Computed properties of Ti2Sn3C5 (P3m1)

This crystal was built from Ti2Si3C5 (P3m1; itself made from SiC by substitution) by replacing Si by Sn.

We optimised the atoms and lattice with plane-wave r2SCAN in our DFT code, keeping the symmetry. We then ran the hybrid HSE06 (VASP) on the result. For comparison we relaxed it with PBEsol (our DFT code).

Computing times, on virtual CPUs of a shared AMD EPYC server
Method | k-points | One run
r2SCAN (our DFT code) | 9×9×2 | 53 s on 1 CPU
PBEsol (our DFT code) | 9×9×2 | 29 s on 1 CPU
GLLB-SC (GPAW) | 9×9×2 | not given
r2SCAN-L (VASP) | 9×9×2 | not given
DD-r2SCANH (VASP) | 5×5×1 | not given
HSE06 (VASP) | 5×5×1 | not given
One run is the wall time to compute the 10-atom cell from scratch, at fixed geometry with those k-points, plus any analysis of its bands, orbitals and charges, which differs between methods. One run of DD-r2SCANH (VASP) leaves out the run for its permittivity.

The formation energy's elemental references include diamond-cubic C. For the thermal conductivity, force constants were fitted to randomly displaced supercells, with k-meshes of their own, for the phonons' Boltzmann equation with three-phonon, four-phonon and isotope scattering. The crystal is perfect, ordered and at its 0 K volume, and conduction and scattering by electrons are left out. With r2SCAN or PBEsol, half of about 90 measured crystals came within a fifth and nine in ten within a factor of 2, not counting the softest and most anharmonic, for which no value is given. A learned potential lacks long-range dipole forces, and is typically 10 to 25% from DFT.

The crystal is trigonal (P3m1). Its primitive cell in fractional coordinates:
a, b, c = 3.547, 3.547, 13.491 Å; α, β, γ = 90°, 90°, 120°
C 0 0 0.9503
C 0.6667 0.3333 0.3468
C 0.3333 0.6667 0.1301
C 0 0 0.563
C 0.3333 0.6667 0.7803
Sn 0 0 0.3989
Sn 0.6667 0.3333 0.1819
Sn 0.3333 0.6667 0.6164
Ti 0 0 0.805
Ti 0.3333 0.6667 0.9774

Property | r2SCAN | HSE06 | PBEsol
Band gap (eV) | 1.09 | 1.57 | 0.75
Formation energy (eV/atom) | 0.256 | n/a | 0.377
Volume per atom (Å³) | 14.70 | n/a | 14.46
Mean lattice thermal conductivity at 300 K (W/(m K)) | 59.0 | n/a | 48.6

In r2SCAN the gap is indirect; the valence edge is mainly C p; the conduction edge is mainly Ti d.

At 0 K, r2SCAN finds no imaginary vibration at the zone centre. In r2SCAN it is unstable against its elements.